Relaxed structures: La3Cu2

In La3Cu2, every Cu atom was replaced by Ni, Pd or Au. Each began in the structure of La3Cu2, and the atoms and the lattice relaxed within its symmetry.

La3Cu2 (I4/mmm), relaxed in r2SCAN (VASP):
{"group": "I4/mmm", "cell": {"a": 3.66, "c": 20.192}, "sites": [["Cu", "4e", 0, 0, 0.4102], ["La", "2a", 0, 0, 0], ["La", "4e", 0, 0, 0.1756]]}

La3Cu2 (I4/mmm), relaxed in MS1 (VASP):
{"group": "I4/mmm", "cell": {"a": 3.66, "c": 19.343}, "sites": [["Cu", "4e", 0, 0, 0.4038], ["La", "2a", 0, 0, 0], ["La", "4e", 0, 0, 0.1816]]}

La3Cu2 (I4/mmm), relaxed in HSE06 (our DFT code):
{"group": "I4/mmm", "cell": {"a": 3.698, "c": 20.378}, "sites": [["Cu", "4e", 0, 0, 0.4103], ["La", "2a", 0, 0, 0], ["La", "4e", 0, 0, 0.1775]]}

La3Ni2 (I4/mmm), unstable to distortion according to a learned potential, relaxed in r2SCAN (VASP):
{"group": "I4/mmm", "cell": {"a": 3.561, "c": 20.446}, "sites": [["La", "2a", 0, 0, 0], ["La", "4e", 0, 0, 0.1663], ["Ni", "4e", 0, 0, 0.4106]]}

La3Ni2 (I4/mmm), unstable to distortion according to a learned potential, relaxed in HSE06 (our DFT code):
{"group": "I4/mmm", "cell": {"a": 3.566, "c": 20.469}, "sites": [["La", "2a", 0, 0, 0], ["La", "4e", 0, 0, 0.1677], ["Ni", "4e", 0, 0, 0.4103]]}

La3Pd2 (I4/mmm), relaxed in r2SCAN (VASP) (doubtful: it relaxed to a cell whose proportions differ from the given one's by over 8%):
{"group": "I4/mmm", "cell": {"a": 3.693, "c": 20.549}, "sites": [["La", "2a", 0, 0, 0], ["La", "4e", 0, 0, 0.1728], ["Pd", "4e", 0, 0, 0.4108]]}

La3Pd2 (I4/mmm), relaxed in HSE06 (our DFT code) (doubtful: it relaxed to a cell whose proportions differ from the given one's by over 8%):
{"group": "I4/mmm", "cell": {"a": 3.701, "c": 20.647}, "sites": [["La", "2a", 0, 0, 0], ["La", "4e", 0, 0, 0.1727], ["Pd", "4e", 0, 0, 0.4097]]}

La3Au2 (I4/mmm), relaxed in MS1 (VASP):
{"group": "I4/mmm", "cell": {"a": 3.795, "c": 19.52}, "sites": [["Au", "4e", 0, 0, 0.4015], ["La", "2a", 0, 0, 0], ["La", "4e", 0, 0, 0.1841]]}

La3Au2 (I4/mmm), relaxed in HSE06 (our DFT code) (doubtful: it relaxed to a cell whose proportions differ from the given one's by over 8%):
{"group": "I4/mmm", "cell": {"a": 3.782, "c": 20.774}, "sites": [["Au", "4e", 0, 0, 0.409], ["La", "2a", 0, 0, 0], ["La", "4e", 0, 0, 0.1793]]}

La3Pd2 (I4/mmm), held on the lattice of La3Cu2, relaxed in PBEsol (our DFT code):
{"group": "I4/mmm", "cell": {"a": 3.623, "c": 19.018}, "sites": [["La", "2a", 0, 0, 0], ["La", "4e", 0, 0, 0.1847], ["Pd", "4e", 0, 0, 0.4015]]}

La3Pd2 (I4/mmm), held on the lattice of La3Cu2, relaxed in r2SCAN (VASP):
{"group": "I4/mmm", "cell": {"a": 3.662, "c": 20.203}, "sites": [["La", "2a", 0, 0, 0], ["La", "4e", 0, 0, 0.175], ["Pd", "4e", 0, 0, 0.4103]]}

La3Pd2 (I4/mmm), held on the lattice of La3Cu2, relaxed in HSE06 (our DFT code):
{"group": "I4/mmm", "cell": {"a": 3.698, "c": 20.367}, "sites": [["La", "2a", 0, 0, 0], ["La", "4e", 0, 0, 0.1741], ["Pd", "4e", 0, 0, 0.4096]]}
